Relaxed structures: ZnV2O6

In ZnV2O6, every Zn atom was replaced by Cu, Cd or Hg. Each began in the structure of ZnV2O6, and the atoms and the lattice relaxed within its symmetry.

ZnV2O6 (Amm2), relaxed in OFR2 (VASP):
{"group": "Amm2", "cell": {"a": 5.135, "b": 5.366, "c": 9.656}, "sites": [["O", "2a", 0, 0, 0.8028], ["O", "2b", 0.5, 0, 0.3433], ["O", "8f", 0.2436, 0.2249, 0.568], ["V", "2a", 0, 0, 0.6321], ["V", "2b", 0.5, 0, 0.5078], ["Zn", "2a", 0, 0, 0.001]]}

CuV2O6 (Amm2), spin-polarized, relaxed in PBEsol (GPAW) (doubtful: two programs disagree under PBEsol):
{"group": "Amm2", "cell": {"a": 5.141, "b": 5.325, "c": 9.467}, "sites": [["Cu", "2a", 0, 0, 0.0223], ["O", "2a", 0, 0, 0.8038], ["O", "2b", 0.5, 0, 0.3368], ["O", "8f", 0.2442, 0.2282, 0.5652], ["V", "2a", 0, 0, 0.6329], ["V", "2b", 0.5, 0, 0.5028]]}

CuV2O6 (Amm2), spin-polarized, relaxed in r2SCAN (VASP) (doubtful: two programs disagree under PBEsol):
{"group": "Amm2", "cell": {"a": 5.136, "b": 5.331, "c": 9.447}, "sites": [["Cu", "2a", 0, 0, 0.0247], ["O", "2a", 0, 0, 0.8052], ["O", "2b", 0.5, 0, 0.3347], ["O", "8f", 0.2437, 0.2269, 0.5648], ["V", "2a", 0, 0, 0.633], ["V", "2b", 0.5, 0, 0.5023]]}

CuV2O6 (Amm2), spin-polarized, relaxed in OFR2 (VASP):
{"group": "Amm2", "cell": {"a": 5.123, "b": 5.31, "c": 9.401}, "sites": [["Cu", "2a", 0, 0, 0.0251], ["O", "2a", 0, 0, 0.8063], ["O", "2b", 0.5, 0, 0.3329], ["O", "8f", 0.2447, 0.2283, 0.565], ["V", "2a", 0, 0, 0.6331], ["V", "2b", 0.5, 0, 0.5017]]}

CdV2O6 (Amm2), relaxed in PBEsol (GPAW):
{"group": "Amm2", "cell": {"a": 5.181, "b": 5.804, "c": 10.21}, "sites": [["Cd", "2a", 0, 0, 0.9978], ["O", "2a", 0, 0, 0.7878], ["O", "2b", 0.5, 0, 0.3582], ["O", "8f", 0.2448, 0.2082, 0.5688], ["V", "2a", 0, 0, 0.6277], ["V", "2b", 0.5, 0, 0.5126]]}

CdV2O6 (Amm2), relaxed in r2SCAN (VASP):
{"group": "Amm2", "cell": {"a": 5.182, "b": 5.885, "c": 10.161}, "sites": [["Cd", "2a", 0, 0, 0.0024], ["O", "2a", 0, 0, 0.7891], ["O", "2b", 0.5, 0, 0.355], ["O", "8f", 0.2452, 0.2043, 0.5684], ["V", "2a", 0, 0, 0.6276], ["V", "2b", 0.5, 0, 0.5115]]}

CdV2O6 (Amm2), relaxed in OFR2 (VASP):
{"group": "Amm2", "cell": {"a": 5.166, "b": 5.84, "c": 10.171}, "sites": [["Cd", "2a", 0, 0, 0.0004], ["O", "2a", 0, 0, 0.7889], ["O", "2b", 0.5, 0, 0.3551], ["O", "8f", 0.2457, 0.2063, 0.5689], ["V", "2a", 0, 0, 0.6275], ["V", "2b", 0.5, 0, 0.5117]]}

HgV2O6 (Amm2), unstable to distortion according to a learned potential, relaxed in PBEsol (GPAW):
{"group": "Amm2", "cell": {"a": 5.192, "b": 5.922, "c": 10.442}, "sites": [["Hg", "2a", 0, 0, 0.9943], ["O", "2a", 0, 0, 0.7836], ["O", "2b", 0.5, 0, 0.3626], ["O", "8f", 0.2451, 0.2034, 0.5695], ["V", "2a", 0, 0, 0.627], ["V", "2b", 0.5, 0, 0.5137]]}

HgV2O6 (Amm2), unstable to distortion according to a learned potential, relaxed in r2SCAN (VASP):
{"group": "Amm2", "cell": {"a": 5.191, "b": 6.025, "c": 10.271}, "sites": [["Hg", "2a", 0, 0, 0.0037], ["O", "2a", 0, 0, 0.7868], ["O", "2b", 0.5, 0, 0.3563], ["O", "8f", 0.2455, 0.1989, 0.5685], ["V", "2a", 0, 0, 0.6272], ["V", "2b", 0.5, 0, 0.5111]]}

HgV2O6 (Amm2), unstable to distortion according to a learned potential, relaxed in OFR2 (VASP):
{"group": "Amm2", "cell": {"a": 5.174, "b": 5.956, "c": 10.351}, "sites": [["Hg", "2a", 0, 0, 0.9983], ["O", "2a", 0, 0, 0.7857], ["O", "2b", 0.5, 0, 0.3583], ["O", "8f", 0.246, 0.2016, 0.5694], ["V", "2a", 0, 0, 0.6272], ["V", "2b", 0.5, 0, 0.5121]]}

CdV2O6 (Amm2), held on the lattice of ZnV2O6, relaxed in HSE06 (VASP):
{"group": "Amm2", "cell": {"a": 5.144, "b": 5.424, "c": 9.7}, "sites": [["Cd", "2a", 0, 0, 0.9995], ["O", "2a", 0, 0, 0.7899], ["O", "2b", 0.5, 0, 0.3465], ["O", "8f", 0.2521, 0.2155, 0.5721], ["V", "2a", 0, 0, 0.6263], ["V", "2b", 0.5, 0, 0.5087]]}

CdV2O6 (Amm2), held on the lattice of ZnV2O6, relaxed in PBEsol (GPAW):
{"group": "Amm2", "cell": {"a": 5.152, "b": 5.366, "c": 9.687}, "sites": [["Cd", "2a", 0, 0, 0.9975], ["O", "2a", 0, 0, 0.7908], ["O", "2b", 0.5, 0, 0.3447], ["O", "8f", 0.2535, 0.2205, 0.573], ["V", "2a", 0, 0, 0.6261], ["V", "2b", 0.5, 0, 0.5081]]}

CdV2O6 (Amm2), held on the lattice of ZnV2O6, relaxed in r2SCAN (VASP):
{"group": "Amm2", "cell": {"a": 5.15, "b": 5.388, "c": 9.671}, "sites": [["Cd", "2a", 0, 0, 0.0003], ["O", "2a", 0, 0, 0.7919], ["O", "2b", 0.5, 0, 0.3421], ["O", "8f", 0.2541, 0.2179, 0.5729], ["V", "2a", 0, 0, 0.6263], ["V", "2b", 0.5, 0, 0.5071]]}

CdV2O6 (Amm2), held on the lattice of ZnV2O6, relaxed in OFR2 (VASP):
{"group": "Amm2", "cell": {"a": 5.135, "b": 5.367, "c": 9.652}, "sites": [["Cd", "2a", 0, 0, 0.9997], ["O", "2a", 0, 0, 0.7918], ["O", "2b", 0.5, 0, 0.3411], ["O", "8f", 0.2552, 0.2194, 0.5735], ["V", "2a", 0, 0, 0.6258], ["V", "2b", 0.5, 0, 0.5068]]}
